Relaxed structures: K2SrTa2O7

In K2SrTa2O7, every Ta atom was replaced by Nb or Sb. Each began in the structure of K2SrTa2O7, and the atoms and the lattice relaxed within its symmetry.

K2SrTa2O7 (I4/mmm), relaxed in PBEsol (VASP):
{"group": "I4/mmm", "cell": {"a": 3.976, "c": 21.719}, "sites": [["K", "4e", 0, 0, 0.1931], ["O", "2b", 0, 0, 0.5], ["O", "4e", 0, 0, 0.3177], ["O", "8g", 0, 0.5, 0.0875], ["Sr", "2a", 0, 0, 0], ["Ta", "4e", 0, 0, 0.4035]]}

K2SrTa2O7 (I4/mmm), relaxed in MS2 (VASP):
{"group": "I4/mmm", "cell": {"a": 3.983, "c": 21.811}, "sites": [["K", "4e", 0, 0, 0.1928], ["O", "2b", 0, 0, 0.5], ["O", "4e", 0, 0, 0.3183], ["O", "8g", 0, 0.5, 0.0878], ["Sr", "2a", 0, 0, 0], ["Ta", "4e", 0, 0, 0.4034]]}

K2SrTa2O7 (I4/mmm), relaxed in optB88-vdW (SIESTA):
{"group": "I4/mmm", "cell": {"a": 3.999, "c": 21.827}, "sites": [["K", "4e", 0, 0, 0.1931], ["O", "2b", 0, 0, 0.5], ["O", "4e", 0, 0, 0.3173], ["O", "8g", 0, 0.5, 0.088], ["Sr", "2a", 0, 0, 0], ["Ta", "4e", 0, 0, 0.403]]}

K2SrNb2O7 (I4/mmm), relaxed in MS2 (VASP) (doubtful: the pseudopotential, basis or grid may have caused an error):
{"group": "I4/mmm", "cell": {"a": 4.025, "c": 21.793}, "sites": [["K", "4e", 0, 0, 0.1917], ["Nb", "4e", 0, 0, 0.4029], ["O", "2b", 0, 0, 0.5], ["O", "4e", 0, 0, 0.3171], ["O", "8g", 0, 0.5, 0.088], ["Sr", "2a", 0, 0, 0]]}

K2SrSb2O7 (I4/mmm), relaxed in MS2 (VASP):
{"group": "I4/mmm", "cell": {"a": 3.992, "c": 21.569}, "sites": [["K", "4e", 0, 0, 0.1935], ["O", "2b", 0, 0, 0.5], ["O", "4e", 0, 0, 0.3173], ["O", "8g", 0, 0.5, 0.083], ["Sb", "4e", 0, 0, 0.4052], ["Sr", "2a", 0, 0, 0]]}

K2SrSb2O7 (I4/mmm), relaxed in optB88-vdW (SIESTA):
{"group": "I4/mmm", "cell": {"a": 4.074, "c": 21.609}, "sites": [["K", "4e", 0, 0, 0.192], ["O", "2b", 0, 0, 0.5], ["O", "4e", 0, 0, 0.3132], ["O", "8g", 0, 0.5, 0.0826], ["Sb", "4e", 0, 0, 0.4028], ["Sr", "2a", 0, 0, 0]]}
